BaSrO4 (C2/m)

This crystal was modelled from SrO2 (I4/mmm) by relaxing it anew from a structure of space group Pnma, then making a 2 + 2 superlattice of Sr and Ba (001) planes.

Method
Structure relaxed by PBEsol in the program VASP. Relaxed separately: the machine-learned potential SevenNet-0.

Computing times, on virtual CPUs of a shared server
Method | k-points | One run
PBEsol (VASP) | 6×6×3 | 4.9 min on 1 CPU
SevenNet-0 | n/a | under 1 s on 1 CPU
One run is the wall time to compute the 12-atom cell from scratch, at fixed geometry with those k-points, plus any analysis of its bands, orbitals and charges, which differs between methods.

In PBEsol, the conduction edge lies off the points of symmetry and was only roughly located, which at times puts the electron mass 10% or more off. In PBEsol, the valence edge lies off the points of symmetry and was only roughly located, which at times puts the hole mass 10% or more off.

Structure
The crystal is monoclinic (C2/m). Its primitive cell in fractional coordinates:
a, b, c = 4.937, 4.937, 10.094 Å; α, β, γ = 89.98°, 90.02°, 111.16°
O 0.7315 0.0033 0.1147
O 0.7295 0.0012 0.6333
O 0.9967 0.2685 0.1147
O 0.9988 0.2705 0.6333
O 0.2685 0.9967 0.3853
O 0.2705 0.9988 0.8667
O 0.0033 0.7315 0.3853
O 0.0012 0.7295 0.8667
Ba 0.1766 0.8234 0.1214
Ba 0.8234 0.1766 0.3786
Sr 0.1653 0.8347 0.6294
Sr 0.8347 0.1653 0.8706

Ba has 8 O at 2.56 to 2.78 Å; Sr has 8 O at 2.52 to 2.60 Å.

Stability
At 0 K, SevenNet-0 finds no imaginary vibration in a supercell of 48 atoms.

Properties
Property | PBEsol | SevenNet-0
Band gap (eV) | 2.43 | n/a
Formation energy (eV/atom) | −1.924 | −1.860
Volume per atom (Å³) | 19.12 | 20.00
Bulk modulus (GPa) | n/a | 49
Harmonic-mean electron mass (m_e) | 1.095 | n/a
Harmonic-mean hole mass (m_e) | 1.86 | n/a

In PBEsol the gap is indirect; the valence edge is mainly O p.